Relaxed structures: Nb2WCN2

Films of Nb2WCN2 with (010) faces were cut to different thicknesses. Each has the bulk's composition, and bare surfaces. Indices refer to the conventional cell of the ordered crystal (Amm2). The in-plane lattice was held at the bulk's, and all atoms relaxed.

Nb2WCN2 (Amm2), relaxed in PBEsol:
{"group": "Amm2", "cell": {"a": 2.848, "b": 2.935, "c": 15.215}, "sites": [["C", "2a", 0, 0, 0.4456], ["N", "2a", 0, 0, 0.1154], ["N", "2a", 0, 0, 0.7737], ["Nb", "2b", 0.5, 0, 0.5567], ["Nb", "2b", 0.5, 0, 0.888], ["W", "2b", 0.5, 0, 0.2207]]}

The (010) surface of Nb2WCN2 (Amm2), 4.4 Å film, relaxed in PBEsol:
18
Lattice="15.2147 0 0 0 2.8482 0 0 0 15.9348" pbc="T T F"
Nb 14.386 1.424 6.545
N 5.8 0 6.615
N 11.029 0 6.623
Nb 9.486 1.424 6.589
C 0.631 0 6.662
W 4.37 1.424 6.672
N 3.385 0 7.967
C 8.506 0 7.967
N 13.406 0 7.967
Nb 1.626 1.424 7.967
Nb 6.791 1.424 7.967
W 11.814 1.424 7.967
C 0.631 0 9.273
N 5.8 0 9.32
N 11.029 0 9.312
W 4.37 1.424 9.263
Nb 9.486 1.424 9.346
Nb 14.386 1.424 9.39

The (010) surface of Nb2WCN2 (Amm2), 5.9 Å film, relaxed in PBEsol:
24
Lattice="15.2147 0 0 0 2.8482 0 0 0 17.4022" pbc="T T F"
N 5.784 0 6.522
W 4.368 1.424 6.537
C 0.532 0 6.644
Nb 14.292 1.424 6.629
Nb 9.566 1.424 6.691
N 11.098 0 6.822
N 3.38 0 7.758
Nb 1.647 1.424 7.832
Nb 6.806 1.424 7.84
C 8.506 0 7.961
N 13.457 0 8.113
W 11.852 1.424 8.156
W 4.244 1.424 9.246
N 5.85 0 9.29
C 0.899 0 9.442
N 10.987 0 9.644
Nb 9.254 1.424 9.57
Nb 14.414 1.424 9.563
N 3.49 0 10.58
Nb 1.959 1.424 10.711
C 8.14 0 10.759
Nb 6.685 1.424 10.773
N 13.391 0 10.88
W 11.975 1.424 10.865

The (010) surface of Nb2WCN2 (Amm2), 7.3 Å film, relaxed in PBEsol:
30
Lattice="15.2147 0 0 0 2.8482 0 0 0 18.8696" pbc="T T F"
Nb 14.37 1.424 6.525
N 5.745 0 6.646
Nb 9.5 1.424 6.588
C 0.611 0 6.653
N 11.039 0 6.688
W 4.343 1.424 6.709
C 8.482 0 7.89
Nb 1.659 1.424 7.918
Nb 6.79 1.424 7.942
N 3.4 0 8.006
N 13.45 0 7.977
W 11.853 1.424 7.992
C 0.842 0 9.435
N 5.905 0 9.435
N 11.058 0 9.435
W 4.245 1.424 9.435
Nb 9.332 1.424 9.435
Nb 14.354 1.424 9.435
N 3.4 0 10.864
N 13.45 0 10.893
Nb 6.79 1.424 10.927
W 11.853 1.424 10.878
C 8.482 0 10.98
Nb 1.659 1.424 10.951
C 0.611 0 12.217
N 5.745 0 12.224
N 11.039 0 12.181
W 4.343 1.424 12.161
Nb 9.5 1.424 12.282
Nb 14.37 1.424 12.345

The (010) surface of Nb2WCN2 (Amm2), 8.8 Å film, relaxed in PBEsol:
36
Lattice="15.2147 0 0 0 2.8482 0 0 0 20.337" pbc="T T F"
C 0.55 0 6.63
N 5.747 0 6.6
Nb 9.54 1.424 6.615
Nb 14.308 1.424 6.552
N 11.085 0 6.745
W 4.337 1.424 6.661
C 8.498 0 7.903
Nb 1.639 1.424 7.864
Nb 6.805 1.424 7.889
N 3.39 0 7.957
N 13.439 0 8.045
W 11.85 1.424 8.069
C 0.842 0 9.396
N 5.896 0 9.379
W 4.254 1.424 9.377
N 11.059 0 9.55
Nb 9.332 1.424 9.48
Nb 14.362 1.424 9.477
N 3.452 0 10.787
C 8.449 0 10.941
Nb 1.725 1.424 10.857
Nb 6.754 1.424 10.86
N 13.503 0 10.958
W 11.861 1.424 10.96
N 5.832 0 12.292
W 4.243 1.424 12.268
C 0.891 0 12.434
N 10.997 0 12.38
Nb 14.413 1.424 12.448
Nb 9.247 1.424 12.473
N 3.477 0 13.592
C 8.157 0 13.707
N 13.354 0 13.737
Nb 1.932 1.424 13.722
W 11.944 1.424 13.676
Nb 6.7 1.424 13.785
